Relaxed structures: Ga2TeSe

The Se and Te atoms of Ga2TeSe were arranged in different patterns on the sites that they share. All patterns used one cell of 16 atoms with 8 of these sites, and the atoms and the lattice relaxed.

Ga2TeSe (P-6m2), P-6m2 order with 30% unlike pairs, relaxed in PBE+D3(BJ) (GPAW):
{"group": "P-6m2", "cell": {"a": 3.935, "c": 16.29}, "sites": [["Ga", "2g", 0, 0, 0.0749], ["Ga", "2h", "1/3", "2/3", 0.4245], ["Se", "2g", 0, 0, 0.3564], ["Te", "2h", "1/3", "2/3", 0.1576]]}

Ga2TeSe (P-3m1), P-3m1 order with 15% unlike pairs, relaxed in PBE+D3(BJ) (GPAW):
{"group": "P-3m1", "cell": {"a": 3.935, "c": 32.545}, "sites": [["Ga", "2d", "1/3", "2/3", 0.0819], ["Ga", "2d", "1/3", "2/3", 0.1575], ["Ga", "2d", "1/3", "2/3", 0.5928], ["Ga", "2d", "1/3", "2/3", 0.6677], ["Se", "2d", "1/3", "2/3", 0.8084], ["Se", "2d", "1/3", "2/3", 0.9521], ["Te", "2d", "1/3", "2/3", 0.2909], ["Te", "2d", "1/3", "2/3", 0.4487]]}

Ga2TeSe (P-3m1), P-3m1 order with 10% unlike pairs, relaxed in PBE+D3(BJ) (GPAW):
{"group": "P-3m1", "cell": {"a": 3.934, "c": 16.26}, "sites": [["Ga", "2d", "1/3", "2/3", 0.6852], ["Ga", "2d", "1/3", "2/3", 0.8358], ["Se", "2d", "1/3", "2/3", 0.096], ["Te", "2d", "1/3", "2/3", 0.3978]]}

Ga2TeSe (P-6m2), P-6m2 order with 5% unlike pairs, relaxed in PBE+D3(BJ) (GPAW):
{"group": "P-6m2", "cell": {"a": 3.934, "c": 32.528}, "sites": [["Ga", "2g", 0, 0, 0.2019], ["Ga", "2g", 0, 0, 0.2772], ["Ga", "2h", "1/3", "2/3", 0.0378], ["Ga", "2h", "1/3", "2/3", 0.4625], ["Se", "2g", 0, 0, 0.0719], ["Se", "2h", "1/3", "2/3", 0.1678], ["Te", "2g", 0, 0, 0.421], ["Te", "2h", "1/3", "2/3", 0.3186]]}
